Relaxed structures: PbCrSi

In PbCrSi, every Pb atom was replaced by Mg, Zn or Cd. Each began in the structure of PbCrSi, and the atoms and the lattice relaxed within its symmetry.

PbCrSi (C2), spin-polarized, unstable to distortion according to a learned potential, relaxed in PBEsol (VASP):
{"group": "C2", "cell": {"a": 4.762, "b": 11.077, "c": 6.469, "beta": 100.51}, "sites": [["Cr", "2a", 0, 0.5647, 0], ["Cr", "4c", 0.1752, 0.1888, 0.6765], ["Pb", "2a", 0, 0.8322, 0], ["Pb", "4c", 0.2043, 0.4113, 0.349], ["Si", "2a", 0, 0.1207, 0], ["Si", "4c", 0.1743, 0.6411, 0.6691]]}

CdCrSi (C2), held on the lattice of PbCrSi, spin-polarized, relaxed in PBEsol (VASP) (doubtful):
{"group": "C2", "cell": {"a": 4.762, "b": 11.076, "c": 6.469, "beta": 100.52}, "sites": [["Cd", "2a", 0, 0.8456, 0], ["Cd", "4c", 0.0824, 0.4041, 0.2902], ["Cr", "2a", 0, 0.5966, 0], ["Cr", "4c", 0.1857, 0.1701, 0.6798], ["Si", "2a", 0, 0.1026, 0], ["Si", "4c", 0.1852, 0.6534, 0.6692]]}
